ZrNb2V3Ir2 (C2)

This crystal was built from TiNb5Ir2 (P-4m2) by replacing Ti by Zr, then replacing 60% of the Nb by V in an ordered pattern.

VASP relaxed the cell in r2SCAN, with PBE PAW potentials (V_sv, Zr_sv, Nb_sv, Ir), a 500 eV cutoff, Gaussian smearing of 0.1 eV. A copy was also relaxed with PBEsol (Quantum ESPRESSO) and the machine-learned potential PET-MAD-S 1.6.

Computing times, on virtual CPUs of a shared Intel Xeon server
Method | k-points | One run
r2SCAN (VASP) | 8×8×8 | not given
r2SCAN (GPAW) | 8×8×8 | 9.9 min on 8 CPUs
PBEsol (Quantum ESPRESSO) | 8×8×8 | not given
MS1 (VASP) | 8×8×8 | not given
MS2 (VASP) | 8×8×8 | not given
PET-MAD-S 1.6 | n/a | under 1 s on 1 CPU
One run is the wall time to compute the 8-atom cell from scratch, at fixed geometry with those k-points, plus any analysis of its bands, orbitals and charges, which differs between methods.

The density of states is a broadened average over interpolated bands, and can be 20% or more from the value at the Fermi level itself.

data_ZrNb2V3Ir2
_symmetry_space_group_name_H-M 'C2'
_symmetry_Int_Tables_number 5
_cell_length_a 7.087
_cell_length_b 7.077
_cell_length_c 5.019
_cell_angle_alpha 90
_cell_angle_beta 90.03
_cell_angle_gamma 90
loop_
_atom_site_label
_atom_site_fract_x
_atom_site_fract_y
_atom_site_fract_z
Zr1 0 0.9971 0
V1 0 0.9954 0.5
Nb1 0.1247 0.378 0.2523
V2 0.3771 0.1264 0.2541
Ir1 0.2527 0.2494 0.7419

Formation energy (eV/atom): r2SCAN gives −0.455, PBEsol gives −0.394, PET-MAD-S 1.6 gives −0.428
Volume per atom (Å³): r2SCAN gives 15.73, PBEsol gives 15.37, PET-MAD-S 1.6 gives 15.82
Bulk modulus (GPa): PET-MAD-S 1.6 gives 182
Density of states within 0.4 eV of E_F (states/eV per atom): r2SCAN gives 0.74, PBEsol gives 0.84

It has no band gap in r2SCAN. The hybrid HSE06 in the program VASP has no result, as it failed a test of convergence. The hybrid HSE12s in the program VASP has no result, as it failed a test of convergence.

At 0 K, PET-MAD-S 1.6 finds no imaginary vibration in a supercell of 64 atoms. Its r2SCAN energy of mixing from ZrNb5Ir2 and ZrV5Ir2 in the P-4m2 structure is +17 meV/atom.